Orthorhombic Mg2ZnNiO4 from first principles

Mg2ZnNiO4 was derived from Mg3NiO4 (Cmmm) by replacing 33.3% of the Mg by Zn in an ordered pattern.

The geometry is from HSE06 (our DFT code, 420 eV cutoff) under symmetry constraints. Single-point runs followed with vdW-DF-cx+U+SOC (VASP; U = 6.2 eV on Ni d, U = 7.5 eV on Zn d). Values from r2SCAN (our DFT code) follow a separate relaxation.

Computing times, on virtual CPUs of a shared Intel Xeon server
Method | k-points | One run
HSE06 (our DFT code) | 5×5×9 | 87 s on 4 CPUs
r2SCAN (our DFT code) | 5×5×9 | 87 s on 1 CPU
vdW-DF-cx+U+SOC (VASP) | 5×5×9 | not given
SCAN (VASP) | 5×5×9 | not given
OFR2 (VASP) | 5×5×9 | not given
r2SCANh (our DFT code) | 3×3×5 | 95 s on 1 CPU
RPA@r2SCAN (VASP) | n/a | not given
PBEsol+DMFT (w2dynamics) | 14×8×8 | not given
One run is the wall time to compute the 8-atom cell from scratch, at fixed geometry with those k-points, plus any analysis of its bands, orbitals and charges, which differs between methods. Semilocal runs correct the energies, forces and stresses of r2SCANh (our DFT code) for a coarse k-mesh, and a single run's time leaves them out. The RPA's time for a cell covers about twenty starts of its program, on the primitive cell and several k-meshes, which count as one run. DMFT's k-points and times are for primitive cells, which can have fewer atoms, and one run covers its bands and all the iterations of its loop.

Bulk Mg2ZnNiO4 was computed with parallel spins. At its relaxed geometry under PBEsol, the lower of two antiparallel starts ends about 40 meV per magnetic atom lower, so the moment, gap and stability given are not the ground state's.

The crystal is orthorhombic (Cmmm). Its primitive cell in extended XYZ format, in Å:
8
Lattice="2.9812 -4.2063 0 2.9812 4.2063 0 0 0 2.9826" pbc="T T T"
O 1.511 0 1.491
O 4.452 0 1.491
O 2.981 -2.097 0
O 2.981 2.097 0
Zn 0 0 0
Mg 1.491 2.103 1.491
Mg 1.491 -2.103 1.491
Ni 2.981 0 0

Band gap (eV): HSE06 gives 3.66, r2SCAN gives 1.75, vdW-DF-cx+U+SOC gives 2.79
Formation energy (eV/atom): HSE06 gives −2.129, r2SCAN gives −2.163
Spin moment per atom (μB): HSE06 gives 0.25, r2SCAN gives 0.25, vdW-DF-cx+U+SOC gives 0.25
Volume per atom (Å³): HSE06 gives 9.35, r2SCAN gives 9.34

Local-orbital LDA in the program CP2K disagrees on the band gap, giving 0.18 eV. PBEsol in our DFT code disagrees on the band gap, giving 0.28 eV. Dynamical mean-field theory (PBEsol+DMFT in w2dynamics; U = 8.9 eV and J = 0.93 eV on Ni d; a static U of 8 eV on O p) describes the paramagnet at 600 K. Such results depend on U and J, and a gap is typically 0.6 eV off. The paramagnet is an insulator, whose gap is set by a wide band with few states. It has a gap of about 4.0 eV and unscreened d moments of up to 1.9 μB.

A sample of this composition has been made, with a cell that fits Fm-3m (Sun et al., 2024).

At 0 K, PBEsol in our DFT code finds no imaginary vibration at the zone centre. Its HSE06 energy of mixing from Mg3NiO4 and Zn3NiO4 in the Cmmm structure is −3 meV/atom. The RPA's numerical error is about 5 meV per atom in a crystal with a clear gap and 15 in one without (40 in a magnetic metal), or at times three times that, so it doesn't resolve smaller differences. Its formation energies count from magnetic elements whose own energies can be 0.1 to 0.2 eV per atom off. In RPA@r2SCAN (VASP), at the HSE06 geometry, this crystal's formation energy from the elements is −2.223 eV/atom, and its energy of mixing from Mg3NiO4 and Zn3NiO4 in the Cmmm structure is 2.5 meV/atom.